Mg6Ag2Pd (P-3m1)

Mg6Ag2Pd was modelled from Mg6Rh2Pd (P-3m1) by replacing Rh by Ag.

How was it computed?
Our DFT code relaxed the cell in r2SCAN, with our DFT code's soft PAW datasets, plane waves to 500 eV, Gaussian smearing of 0.1 eV. A copy was also relaxed with PBEsol (our DFT code) and the machine-learned potential MACE-MPA-0.

Computing times, on virtual CPUs of a shared AMD EPYC server
Method | k-points | One run
r2SCAN (our DFT code) | 8×8×4 | 36 s on 1 CPU
PBEsol (our DFT code) | 8×8×4 | 26 s on 1 CPU
r2SCAN+SOC (our DFT code) | 8×8×4 | 48 s on 2 CPUs
rMS-RPBEl (VASP) | 8×8×4 | not given
HSE06 (our DFT code) | 8×8×4 | 65 s on 8 CPUs
MACE-MPA-0 | n/a | under 1 s on 1 CPU
One run is the wall time to compute the 9-atom cell from scratch, at fixed geometry with those k-points, plus any analysis of its bands, orbitals and charges, which differs between methods.

The resistivity is only the part that phonons cause in a perfect, ordered crystal, by the Boltzmann equation with harmonic phonons and no thermal expansion. In tests, half of 74 compounds measured 1.1 to 2 times r2SCAN's value, or 1.2 to 2.1 times PBEsol's, in part from their defects. A quarter measured more, carbides often several times as much, and a few about a third less than was computed. The mean over directions is the inverse of the mean conductivity, and is near a polycrystal's value.

Where are the atoms?
{"space_group": "P-3m1 (No. 164)", "abc_angstrom": [4.714, 4.714, 8.727], "angles": [90, 90, 120], "sites": [["Mg", "2c", 0, 0, 0.3036], ["Mg", "2d", 0.3333, 0.6667, 0.0898], ["Mg", "2d", 0.3333, 0.6667, 0.4425], ["Ag", "2d", 0.6667, 0.3333, 0.2338], ["Pd", "1a", 0, 0, 0]]}

What does the calculation predict?
Method | Formation energy (eV/atom) | Volume per atom (Å³) | Resistivity from phonons at 300 K (mean over directions), in μΩ cm | Bulk modulus (GPa)
r2SCAN | −0.250 | 18.66 | 5.33 | n/a
PBEsol | −0.259 | 18.42 | 5.71 | 60
MACE-MPA-0 | −0.267 | 19.16 | n/a | 52

It has no band gap in r2SCAN. It has none in HSE06 either.

What is known of its stability?
At 0 K, r2SCAN finds no imaginary vibration in a supercell of 162 atoms.